Relaxed structures: EuAgSeF

In EuAgSeF, every Se atom was replaced by S or Te. Each began in the structure of EuAgSeF, and the atoms and the lattice relaxed within its symmetry.

EuAgSeF (P4/nmm), spin-polarized, relaxed in PBEsol (VASP):
{"group": "P4/nmm", "origin": 2, "cell": {"a": 4.055, "c": 9.109}, "sites": [["Ag", "2a", 0.25, 0.75, 0], ["Eu", "2c", 0.25, 0.25, 0.657], ["F", "2b", 0.25, 0.75, 0.5], ["Se", "2c", 0.25, 0.25, 0.2053]]}

EuAgTeF (P4/nmm), spin-polarized, relaxed in PBEsol (VASP):
{"group": "P4/nmm", "origin": 2, "cell": {"a": 4.215, "c": 9.47}, "sites": [["Ag", "2a", 0.25, 0.75, 0], ["Eu", "2c", 0.25, 0.25, 0.6432], ["F", "2b", 0.25, 0.75, 0.5], ["Te", "2c", 0.25, 0.25, 0.2041]]}

EuAgTeF (P4/nmm), held on the lattice of EuAgSeF, spin-polarized, relaxed in PBEsol (VASP):
{"group": "P4/nmm", "origin": 2, "cell": {"a": 4.055, "c": 9.109}, "sites": [["Ag", "2a", 0.25, 0.75, 0], ["Eu", "2c", 0.25, 0.25, 0.6493], ["F", "2b", 0.25, 0.75, 0.5], ["Te", "2c", 0.25, 0.25, 0.2106]]}
